Relaxed structures: CdZn3S2Te2

The amount of As in CdZn3S2Te2 was varied, by putting it in place of one Te atom in cells of 32 and 16 atoms. In each cell the atoms and the lattice relaxed.

CdZn3S2Te2 (Cmm2), relaxed in r2SCAN (VASP):
{"group": "Cmm2", "cell": {"a": 8.28, "b": 8.372, "c": 5.834}, "sites": [["Cd", "2a", 0, 0, 0.9652], ["S", "4e", 0, 0.2639, 0.7404], ["Te", "4d", 0.2412, 0.5, 0.2625], ["Zn", "2b", 0, 0.5, 0.9683], ["Zn", "4c", 0.25, 0.25, 0.5303]]}

As substituting for Te in CdZn3S2Te2 (Cmm2), 12.5% As, relaxed in r2SCAN (VASP):
32
Lattice="-8.0709 0 -5.8867 8.0834 0 -5.9052 0.0062 -8.3481 -5.896" pbc="T T T"
Zn 2.04 -6.406 -14.788
Zn 0.022 -4.163 -11.579
Cd 4.035 -4.168 -11.556
Cd -4.042 -4.18 -11.547
Cd -0.013 0 -11.546
S -4.032 -6.38 -10.256
S 4.028 -6.391 -10.288
S 0.017 -6.165 -10.3
S 0.016 -2.199 -10.247
Zn -1.995 -6.27 -9.037
Zn 6.052 -6.265 -9.035
Zn 2.018 -6.248 -9.018
Zn -2.025 -2.083 -9.025
Zn 2.034 -1.942 -8.892
Te -6.127 -4.194 -7.459
Te -1.949 -4.181 -7.458
Te 1.95 -4.154 -7.468
Te 6.128 -4.167 -7.467
As 2.149 0 -7.509
Te -2.038 0 -7.443
Cd 0.221 0 -5.799
Zn 3.862 0 -5.788
Zn 0.016 -4.185 -5.683
Zn -4.008 0 -5.67
S 0.01 -6.149 -4.351
S 0.011 -2.183 -4.404
S -4.038 -1.968 -4.36
S 4.022 -1.957 -4.392
Zn -2.001 -2.078 -3.141
Zn 2.012 -2.1 -3.122
Te -2.132 0 -1.558
Te 2.09 0 -1.555

As substituting for Te in CdZn3S2Te2 (Cmm2), 12.5% As, relaxed in PBEsol (VASP):
32
Lattice="-8.0009 0 -5.8596 8.0125 0 -5.8771 0.0058 -8.2838 -5.8683" pbc="T T T"
Zn 2.018 -6.348 -14.73
Cd -4.005 -4.146 -11.501
Zn 0.02 -4.129 -11.516
Cd 4.002 -4.137 -11.51
Cd -0.014 0 -11.506
S 0.016 -6.124 -10.251
S -4.001 -6.322 -10.208
S 3.996 -6.336 -10.241
S -7.988 -6.11 -10.192
S 0.019 -2.174 -10.201
Zn -1.98 -6.226 -8.992
Zn 2.004 -6.198 -8.977
Zn 6.003 -6.221 -8.99
Zn -2.003 -2.063 -8.981
Zn 2.012 -1.936 -8.861
As 2.132 0 -7.481
Te -6.079 -4.162 -7.423
Te -1.926 -4.148 -7.424
Te 1.928 -4.121 -7.432
Te 6.081 -4.136 -7.433
Te -2.023 0 -7.401
Te 5.885 0 -7.423
Cd 0.22 0 -5.77
Zn 3.816 0 -5.746
Zn 0.015 -4.155 -5.647
Zn -3.973 0 -5.634
S 0.01 -2.16 -4.383
S 3.99 -1.948 -4.372
S -4.007 -1.962 -4.34
Zn -1.986 -2.058 -3.124
Zn 1.998 -2.085 -3.108
Te 2.079 0 -1.55

As substituting for Te in CdZn3S2Te2 (Cmm2), 25% As, relaxed in r2SCAN (VASP):
16
Lattice="-7.8693 0 0.02 3.921 -4.163 5.9449 3.921 4.163 5.9449" pbc="T T T"
Zn -3.916 0 0.273
Cd -0.031 0 0.3
Zn -5.896 -1.949 2.924
Zn -5.896 1.949 2.924
As 2.081 0 4.302
Te -2.062 0 4.396
Cd 0.179 0 6.057
Zn 3.744 0 6.087
S -0.029 -2.169 7.463
S 3.919 -1.95 7.485
S 3.919 1.95 7.485
S -0.029 2.169 7.463
Zn 1.939 -2.103 8.745
Zn 1.939 2.103 8.745
Te 1.994 0 10.322
Te 5.797 0 10.287

As substituting for Te in CdZn3S2Te2 (Cmm2), 25% As, relaxed in PBEsol (VASP):
16
Lattice="-7.78 0 0.0199 3.8766 -4.1341 5.9261 3.8766 4.1341 5.9261" pbc="T T T"
Zn -3.868 0 0.29
Cd -0.031 0 0.295
Zn -5.833 -1.939 2.913
Zn -5.833 1.939 2.913
As 2.069 0 4.286
Te -2.046 0 4.383
Cd 0.18 0 6.029
Zn 3.704 0 6.081
S -0.033 -2.142 7.436
S -0.033 2.142 7.436
S 3.877 -1.941 7.459
S 3.877 1.941 7.459
Zn 1.915 -2.091 8.718
Zn 1.915 2.091 8.718
Te 1.981 0 10.287
Te 5.722 0 10.252
